Relaxed structures: HgZn2S3

In HgZn2S3, every Hg atom was replaced by Mg or Cd. Each began in the structure of HgZn2S3, and the atoms and the lattice relaxed within its symmetry.

HgZn2S3 (P3m1), relaxed in PBEsol (VASP):
{"group": "P3m1", "cell": {"a": 3.893, "c": 9.678}, "sites": [["Hg", "1a", 0, 0, 0.9911], ["S", "1a", 0, 0, 0.7326], ["S", "1b", "1/3", "2/3", 0.1059], ["S", "1c", "2/3", "1/3", 0.4184], ["Zn", "1b", "1/3", "2/3", 0.3439], ["Zn", "1c", "2/3", "1/3", 0.658]]}

HgZn2S3 (P3m1), relaxed in LDA (Quantum ESPRESSO):
{"group": "P3m1", "cell": {"a": 3.843, "c": 9.577}, "sites": [["Hg", "1a", 0, 0, 0.9902], ["S", "1a", 0, 0, 0.7325], ["S", "1b", "1/3", "2/3", 0.1066], ["S", "1c", "2/3", "1/3", 0.4187], ["Zn", "1b", "1/3", "2/3", 0.344], ["Zn", "1c", "2/3", "1/3", 0.6581]]}

HgZn2S3 (P3m1), relaxed in r2SCAN+D3(BJ) (GPAW):
{"group": "P3m1", "cell": {"a": 3.885, "c": 9.728}, "sites": [["Hg", "1a", 0, 0, 0.9895], ["S", "1a", 0, 0, 0.7315], ["S", "1b", "1/3", "2/3", 0.1084], ["S", "1c", "2/3", "1/3", 0.4192], ["Zn", "1b", "1/3", "2/3", 0.3444], ["Zn", "1c", "2/3", "1/3", 0.6569]]}

HgZn2S3 (P3m1), relaxed in AM05 (SIESTA):
{"group": "P3m1", "cell": {"a": 3.935, "c": 9.763}, "sites": [["Hg", "1a", 0, 0, 0.9926], ["S", "1a", 0, 0, 0.7332], ["S", "1b", "1/3", "2/3", 0.1044], ["S", "1c", "2/3", "1/3", 0.4181], ["Zn", "1b", "1/3", "2/3", 0.3434], ["Zn", "1c", "2/3", "1/3", 0.6582]]}

MgZn2S3 (P3m1), relaxed in LDA (Quantum ESPRESSO):
{"group": "P3m1", "cell": {"a": 3.804, "c": 9.376}, "sites": [["Mg", "1a", 0, 0, 0.9989], ["S", "1a", 0, 0, 0.7405], ["S", "1b", "1/3", "2/3", 0.0941], ["S", "1c", "2/3", "1/3", 0.4167], ["Zn", "1b", "1/3", "2/3", 0.3387], ["Zn", "1c", "2/3", "1/3", 0.6612]]}

MgZn2S3 (P3m1), relaxed in r2SCAN+D3(BJ) (GPAW):
{"group": "P3m1", "cell": {"a": 3.845, "c": 9.458}, "sites": [["Mg", "1a", 0, 0, 0.9994], ["S", "1a", 0, 0, 0.7414], ["S", "1b", "1/3", "2/3", 0.093], ["S", "1c", "2/3", "1/3", 0.4166], ["Zn", "1b", "1/3", "2/3", 0.3382], ["Zn", "1c", "2/3", "1/3", 0.6614]]}

CdZn2S3 (P3m1), relaxed in LDA (Quantum ESPRESSO):
{"group": "P3m1", "cell": {"a": 3.838, "c": 9.528}, "sites": [["Cd", "1a", 0, 0, 0.9939], ["S", "1a", 0, 0, 0.734], ["S", "1b", "1/3", "2/3", 0.1033], ["S", "1c", "2/3", "1/3", 0.4176], ["Zn", "1b", "1/3", "2/3", 0.3428], ["Zn", "1c", "2/3", "1/3", 0.6584]]}

CdZn2S3 (P3m1), relaxed in r2SCAN+D3(BJ) (GPAW):
{"group": "P3m1", "cell": {"a": 3.88, "c": 9.649}, "sites": [["Cd", "1a", 0, 0, 0.9941], ["S", "1a", 0, 0, 0.7338], ["S", "1b", "1/3", "2/3", 0.1039], ["S", "1c", "2/3", "1/3", 0.4178], ["Zn", "1b", "1/3", "2/3", 0.3428], ["Zn", "1c", "2/3", "1/3", 0.6577]]}

CdZn2S3 (P3m1), relaxed in AM05 (SIESTA):
{"group": "P3m1", "cell": {"a": 3.922, "c": 9.706}, "sites": [["Cd", "1a", 0, 0, 0.9955], ["S", "1a", 0, 0, 0.7354], ["S", "1b", "1/3", "2/3", 0.1011], ["S", "1c", "2/3", "1/3", 0.4173], ["Zn", "1b", "1/3", "2/3", 0.3418], ["Zn", "1c", "2/3", "1/3", 0.6589]]}
